Relaxed structures: RuPt

Shear strain was applied to RuPt between [001] and [100]. The strain is the decrease of the right angle between them, in hundredths of a radian. Indices refer to the conventional cell of the ordered crystal (P4/mmm). On the cubic axes of the simpler crystal in which Ru and Pt aren't told apart, [001] is of the type <100> and [100] is of the type <110>. Only the atoms relaxed in the strained cells.

RuPt (P4/mmm), relaxed in vdW-DF-C09 (SIESTA):
{"group": "P4/mmm", "cell": {"a": 2.707, "c": 3.885}, "sites": [["Pt", "1a", 0, 0, 0], ["Ru", "1d", 0.5, 0.5, 0.5]]}

RuPt (P4/mmm), +1.12% shear strain between [001] and [100], relaxed in r2SCAN (VASP):
{"group": "P2/m", "cell": {"a": 2.714, "b": 2.714, "c": 3.908, "beta": 90.64}, "sites": [["Pt", "1a", 0, 0, 0], ["Ru", "1h", 0.5, 0.5, 0.5]]}

RuPt (P4/mmm), +1.12% shear strain between [001] and [100], relaxed in PBEsol (Quantum ESPRESSO):
{"group": "P2/m", "cell": {"a": 2.698, "b": 2.698, "c": 3.873, "beta": 90.64}, "sites": [["Pt", "1a", 0, 0, 0], ["Ru", "1h", 0.5, 0.5, 0.5]]}

RuPt (P4/mmm), +1.12% shear strain between [001] and [100], relaxed in LDA (GPAW):
{"group": "P2/m", "cell": {"a": 2.682, "b": 2.682, "c": 3.848, "beta": 90.64}, "sites": [["Pt", "1a", 0, 0, 0], ["Ru", "1h", 0.5, 0.5, 0.5]]}

RuPt (P4/mmm), +1.12% shear strain between [001] and [100], relaxed in r2SCAN-L (VASP):
{"group": "P2/m", "cell": {"a": 2.734, "b": 2.734, "c": 3.926, "beta": 90.64}, "sites": [["Pt", "1a", 0, 0, 0], ["Ru", "1h", 0.5, 0.5, 0.5]]}

RuPt (P4/mmm), +1.12% shear strain between [001] and [100], relaxed in HSE06 (VASP):
{"group": "P2/m", "cell": {"a": 2.694, "b": 2.694, "c": 3.901, "beta": 90.64}, "sites": [["Pt", "1a", 0, 0, 0], ["Ru", "1h", 0.5, 0.5, 0.5]]}

RuPt (P4/mmm), +1.12% shear strain between [001] and [100], relaxed in vdW-DF-C09 (SIESTA):
{"group": "P2/m", "cell": {"a": 2.707, "b": 2.707, "c": 3.885, "beta": 90.64}, "sites": [["Pt", "1a", 0, 0, 0], ["Ru", "1h", 0.5, 0.5, 0.5]]}

RuPt (P4/mmm), +2.25% shear strain between [001] and [100], relaxed in r2SCAN (VASP):
{"group": "P2/m", "cell": {"a": 2.714, "b": 2.714, "c": 3.908, "beta": 91.29}, "sites": [["Pt", "1a", 0, 0, 0], ["Ru", "1h", 0.5, 0.5, 0.5]]}

RuPt (P4/mmm), +2.25% shear strain between [001] and [100], relaxed in PBEsol (Quantum ESPRESSO):
{"group": "P2/m", "cell": {"a": 2.698, "b": 2.698, "c": 3.873, "beta": 91.29}, "sites": [["Pt", "1a", 0, 0, 0], ["Ru", "1h", 0.5, 0.5, 0.5]]}

RuPt (P4/mmm), +2.25% shear strain between [001] and [100], relaxed in LDA (GPAW):
{"group": "P2/m", "cell": {"a": 2.682, "b": 2.682, "c": 3.848, "beta": 91.29}, "sites": [["Pt", "1a", 0, 0, 0], ["Ru", "1h", 0.5, 0.5, 0.5]]}

RuPt (P4/mmm), +2.25% shear strain between [001] and [100], relaxed in r2SCAN-L (VASP):
{"group": "P2/m", "cell": {"a": 2.734, "b": 2.734, "c": 3.926, "beta": 91.29}, "sites": [["Pt", "1a", 0, 0, 0], ["Ru", "1h", 0.5, 0.5, 0.5]]}

RuPt (P4/mmm), +2.25% shear strain between [001] and [100], relaxed in HSE06 (VASP):
{"group": "P2/m", "cell": {"a": 2.694, "b": 2.694, "c": 3.902, "beta": 91.29}, "sites": [["Pt", "1a", 0, 0, 0], ["Ru", "1h", 0.5, 0.5, 0.5]]}

RuPt (P4/mmm), +2.25% shear strain between [001] and [100], relaxed in vdW-DF-C09 (SIESTA):
{"group": "P2/m", "cell": {"a": 2.708, "b": 2.707, "c": 3.885, "beta": 91.29}, "sites": [["Pt", "1a", 0, 0, 0], ["Ru", "1h", 0.5, 0.5, 0.5]]}

RuPt (P4/mmm), +3.38% shear strain between [001] and [100], relaxed in r2SCAN (VASP):
{"group": "P2/m", "cell": {"a": 2.715, "b": 2.714, "c": 3.908, "beta": 91.94}, "sites": [["Pt", "1a", 0, 0, 0], ["Ru", "1h", 0.5, 0.5, 0.5]]}

RuPt (P4/mmm), +3.38% shear strain between [001] and [100], relaxed in PBEsol (Quantum ESPRESSO):
{"group": "P2/m", "cell": {"a": 2.698, "b": 2.698, "c": 3.874, "beta": 91.94}, "sites": [["Pt", "1a", 0, 0, 0], ["Ru", "1h", 0.5, 0.5, 0.5]]}

RuPt (P4/mmm), +3.38% shear strain between [001] and [100], relaxed in LDA (GPAW):
{"group": "P2/m", "cell": {"a": 2.682, "b": 2.682, "c": 3.848, "beta": 91.94}, "sites": [["Pt", "1a", 0, 0, 0], ["Ru", "1h", 0.5, 0.5, 0.5]]}

RuPt (P4/mmm), +3.38% shear strain between [001] and [100], relaxed in r2SCAN-L (VASP):
{"group": "P2/m", "cell": {"a": 2.735, "b": 2.734, "c": 3.926, "beta": 91.94}, "sites": [["Pt", "1a", 0, 0, 0], ["Ru", "1h", 0.5, 0.5, 0.5]]}

RuPt (P4/mmm), +3.38% shear strain between [001] and [100], relaxed in HSE06 (VASP):
{"group": "P2/m", "cell": {"a": 2.694, "b": 2.694, "c": 3.902, "beta": 91.94}, "sites": [["Pt", "1a", 0, 0, 0], ["Ru", "1h", 0.5, 0.5, 0.5]]}

RuPt (P4/mmm), +3.38% shear strain between [001] and [100], relaxed in vdW-DF-C09 (SIESTA):
{"group": "P2/m", "cell": {"a": 2.708, "b": 2.707, "c": 3.886, "beta": 91.94}, "sites": [["Pt", "1a", 0, 0, 0], ["Ru", "1h", 0.5, 0.5, 0.5]]}
